Crystal record: KB2AsO6 (R-3)

This crystal was derived from KB2SbO6 (R-3) by replacing Sb by As.

Our DFT code relaxed the cell in r2SCAN, with our DFT code's soft PAW datasets, plane waves to 500 eV, Gaussian smearing of 0.02 eV. That geometry also served for the hybrid HSE06 (VASP). A copy was also relaxed with PBEsol (our DFT code) and the machine-learned potential SevenNet-l3i5.

Computing times, on virtual CPUs of a shared AMD EPYC server
Method | k-points | One run
r2SCAN (our DFT code) | 6×6×6 | 37 s on 1 CPU
PBEsol (our DFT code) | 6×6×6 | 26 s on 1 CPU
r2SCAN+D3(BJ) (our DFT code) | 6×6×6 | 41 s on 1 CPU
TASK (VASP) | 6×6×6 | not given
HSE06 (VASP) | 3×3×3 | not given
DD-r2SCANH (our DFT code) | 3×3×3 | 46 s on 1 CPU
HSE06+BSE (VASP) | 6×6×6 | not given
SevenNet-l3i5 | n/a | under 1 s on 1 CPU
One run is the wall time to compute the 10-atom cell from scratch, at fixed geometry with those k-points, plus any analysis of its bands, orbitals and charges, which differs between methods. One run of DD-r2SCANH (our DFT code) leaves out the run for its permittivity. The time of a method with +BSE in its name includes its semilocal bands and screening, but not the run whose gap it borrows.

The crystal is trigonal, R-3 (No. 148, hexagonal axes), with a = 4.680 Å, c = 18.145 Å. Its sites are B 6c (0, 0, 0.2202); O 18f (0.0592, 0.3184, 0.2253); K 3a (0, 0, 0); As 3b (0, 0, 1/2). K has 6 O at 2.71 Å; B has 3 O at 1.38 Å; As has 6 O at 1.83 Å.

Property | r2SCAN | HSE06 | PBEsol | SevenNet-l3i5
Band gap (eV) | 4.42 | 5.65 | 3.71 | n/a
Formation energy (eV/atom) | −2.090 | n/a | −1.998 | −1.926
Volume per atom (Å³) | 11.47 | n/a | 11.52 | 11.94
Mean static permittivity | 6.5 | n/a | 7.0 | n/a
Bulk modulus (GPa) | n/a | n/a | 71 | 66
Harmonic-mean electron mass (m_e) | 1.005 | n/a | 1.041 | n/a
Mean electronic permittivity | 2.82 | n/a | 3.04 | n/a
Shear modulus (GPa) | n/a | n/a | 44 | 41
Debye temperature from elasticity (K) | n/a | n/a | 532 | 513

In r2SCAN the gap is indirect; the valence edge is mainly O p. The hybrid DD-r2SCANH in our DFT code disagrees on the band gap, giving 7.86 eV. Excitons were added by the Bethe-Salpeter equation (HSE06+BSE, in VASP), on r2SCAN bands moved rigidly to the gap of HSE06. In tests, such excitons' binding energies lay 10 to 90% above those of published calculations. The ions are held still. In a polar crystal their screening weakens the real binding, at times severalfold if it is well under 1 eV. The equation's k-mesh and limited bands can put its refractive index 5% off, or 10% near the absorption edge. HSE06's gap is often 1 to 3 eV too narrow in a wide-gap crystal, and about 1 eV in a thin film, which puts the excitons too low by as much, and an index up to 15% too high. In HSE06+BSE, the lowest direct exciton's binding energy is 1.57 eV, the lowest bright exciton's energy is 4.64 eV and the mean refractive index at 589 nm is 1.76. The binding energy counts from the smallest direct gap, and that exciton is dark or weak.

At 0 K, r2SCAN finds no imaginary vibration at the zone centre.